Relaxed structures: YScFe4

One point defect at a time was put into YScFe4: Sc vacancy; Fe vacancy; Y vacancy. The perfect cell has 24 atoms. Its lattice was held, and the atoms relaxed.

YScFe4 (F-43m), spin-polarized, relaxed in PBEsol (VASP):
{"group": "F-43m", "cell": {"a": 6.982}, "sites": [["Fe", "16e", 0.1255, 0.1255, 0.8745], ["Sc", "4b", 0, 0, 0.5], ["Y", "4c", 0.25, 0.25, 0.25]]}

A neutral Sc vacancy in YScFe4 (F-43m), 24-atom cell, spin-polarized, relaxed in PBEsol (VASP):
{"group": "P-43m", "cell": {"a": 6.982}, "sites": [["Fe", "4e", 0.1214, 0.1214, 0.8786], ["Fe", "12i", 0.1108, 0.3649, 0.6351], ["Sc", "3d", 0, 0, 0.5], ["Y", "4e", 0.2817, 0.2817, 0.2817]]}

A neutral Fe vacancy in YScFe4 (F-43m), 24-atom cell, spin-polarized, relaxed in PBEsol (VASP):
{"group": "R3m", "cell": {"a": 9.874, "c": 12.093}, "sites": [["Fe", "9b", 0.0019, 0.5009, 0.1242], ["Fe", "9b", 0.0806, 0.1613, 0.3002], ["Fe", "9b", 0.1642, 0.0821, 0.948], ["Fe", "18c", 0.0007, 0.2525, 0.6247], ["Sc", "3a", 0, 0, 0.4983], ["Sc", "9b", 0.0079, 0.504, 0.5028], ["Y", "3a", 0, 0, 0.7427], ["Y", "9b", 0.015, 0.5075, 0.7533]]}

A neutral Y vacancy in YScFe4 (F-43m), 24-atom cell, spin-polarized, relaxed in PBEsol (VASP):
{"group": "P-43m", "cell": {"a": 6.982}, "sites": [["Fe", "4e", 0.376, 0.376, 0.624], ["Fe", "12i", 0.1263, 0.1263, 0.623], ["Sc", "4e", 0.2206, 0.2206, 0.2206], ["Y", "3c", 0, 0.5, 0.5]]}
